Relaxed structures: GeSi4C5

In GeSi4C5, one C atom in 15 (site 4 of 5) was replaced by B, N or As. All runs used one cell of 30 atoms, in which the atoms and the lattice relaxed.

B substituting for C (site 4 of 5) in GeSi4C5 (Cm), 1 in 15, relaxed in PBE (Quantum ESPRESSO):
30
Lattice="5.2183 4.7063 0.0088 -5.2183 4.7063 -0.0088 -3.7839 0 6.6978" pbc="T T T"
Ge 0.499 1.575 0.999
Ge 0.499 4.7 0.999
Ge 0.478 7.844 1
C -2.78 3.138 1.356
C 2.454 4.714 1.383
C -2.764 6.267 1.375
Si -2.356 1.578 2.369
Si -2.356 4.697 2.369
Si -2.333 7.844 2.354
C -0.493 1.565 2.729
C -0.493 4.71 2.729
C -0.482 7.844 2.746
Si 0.027 3.138 3.686
Si -5.226 4.713 3.703
Si -0.007 6.268 3.712
C -3.351 1.557 3.995
C -3.351 4.719 3.995
C -3.299 7.844 3.993
Si -2.884 3.138 4.982
Si 2.377 4.711 4.998
Si -2.841 6.271 4.99
B -0.977 3.138 5.374
C -6.181 4.69 5.36
C -0.963 6.291 5.368
Si -5.705 3.138 6.357
Si -0.451 4.737 6.378
Si -5.669 6.244 6.37
C -3.843 3.138 6.632
C 1.425 4.72 6.633
C -3.793 6.262 6.624

N substituting for C (site 4 of 5) in GeSi4C5 (Cm), 1 in 15, relaxed in PBE (Quantum ESPRESSO):
30
Lattice="5.1742 4.6839 -0.0049 -5.1742 4.6839 0.0049 -3.7693 0 6.642" pbc="T T T"
Ge 0.463 1.561 0.997
Ge 0.463 4.684 0.997
Ge 0.476 7.807 0.998
C -2.743 3.123 1.341
C 2.419 4.674 1.326
C -2.755 6.255 1.331
Si -2.336 1.559 2.33
Si -2.336 4.686 2.33
Si -2.344 7.807 2.342
C -0.495 1.562 2.743
C -0.495 4.683 2.743
C -0.498 7.807 2.727
Si 0.007 3.123 3.66
Si -5.179 4.675 3.69
Si -0.005 6.254 3.685
C -3.288 1.564 3.973
C -3.288 4.681 3.973
C -3.313 7.807 3.984
Si -2.854 3.123 4.941
Si 2.346 4.684 4.947
Si -2.829 6.246 4.951
N -0.963 3.123 5.319
C -6.14 4.693 5.325
C -0.966 6.236 5.32
Si -5.655 3.123 6.3
Si -0.482 4.709 6.307
Si -5.656 6.221 6.312
C -3.782 3.123 6.559
C 1.365 4.673 6.554
C -3.809 6.256 6.559

As substituting for C (site 4 of 5) in GeSi4C5 (Cm), 1 in 15, relaxed in PBE (Quantum ESPRESSO):
30
Lattice="5.2734 4.768 0.0028 -5.2734 4.768 -0.0028 -3.8315 0 6.7617" pbc="T T T"
Ge 0.53 1.594 0.994
Ge 0.53 4.763 0.994
Ge 0.478 7.947 1.014
C -2.831 3.179 1.38
C 2.495 4.798 1.428
C -2.778 6.328 1.425
Si -2.391 1.615 2.406
Si -2.391 4.742 2.406
Si -2.327 7.947 2.377
C -0.499 1.577 2.72
C -0.499 4.78 2.72
C -0.482 7.947 2.769
Si 0.16 3.179 3.484
Si -5.307 4.783 3.727
Si -0.033 6.342 3.73
C -3.418 1.565 4.031
C -3.418 4.793 4.031
C -3.298 7.947 4.016
Si -3.204 3.179 4.99
Si 2.395 4.769 5.038
Si -2.879 6.357 5.036
As -0.988 3.179 5.427
C -6.257 4.727 5.415
C -0.984 6.398 5.418
Si -5.804 3.179 6.433
Si -0.399 5.022 6.571
Si -5.672 6.103 6.569
C -3.812 0.021 6.691
C -3.927 3.179 6.712
C -3.812 6.336 6.691
